Relaxed structures: TiSnSe4

In TiSnSe4 at 1.5 GPa, every Ti atom was replaced by V, Zr or Hf. Each began in the structure of TiSnSe4, and the atoms and the lattice relaxed at 1.5 GPa within its symmetry.

VSnSe4 (P3m1), at 1.5 GPa, spin-polarized, relaxed in PBE+D3(BJ) (GPAW):
{"group": "P3m1", "cell": {"a": 3.618, "c": 11.526}, "sites": [["Se", "1a", 0, 0, 0.7667], ["Se", "1b", "1/3", "2/3", 0.0027], ["Se", "1b", "1/3", "2/3", 0.4787], ["Se", "1c", "2/3", "1/3", 0.2512], ["Sn", "1c", "2/3", "1/3", 0.6232], ["V", "1a", 0, 0, 0.1275]]}

ZrSnSe4 (P3m1), at 1.5 GPa, relaxed in PBE+D3(BJ) (GPAW):
{"group": "P3m1", "cell": {"a": 3.75, "c": 11.885}, "sites": [["Se", "1a", 0, 0, 0.7587], ["Se", "1b", "1/3", "2/3", 0.4879], ["Se", "1b", "1/3", "2/3", 0.9935], ["Se", "1c", "2/3", "1/3", 0.2595], ["Sn", "1c", "2/3", "1/3", 0.6236], ["Zr", "1a", 0, 0, 0.1268]]}

HfSnSe4 (P3m1), at 1.5 GPa, relaxed in PBE+D3(BJ) (GPAW):
{"group": "P3m1", "cell": {"a": 3.742, "c": 11.956}, "sites": [["Hf", "1a", 0, 0, 0.1265], ["Se", "1a", 0, 0, 0.7584], ["Se", "1b", "1/3", "2/3", 0.4888], ["Se", "1b", "1/3", "2/3", 0.9949], ["Se", "1c", "2/3", "1/3", 0.2575], ["Sn", "1c", "2/3", "1/3", 0.6239]]}
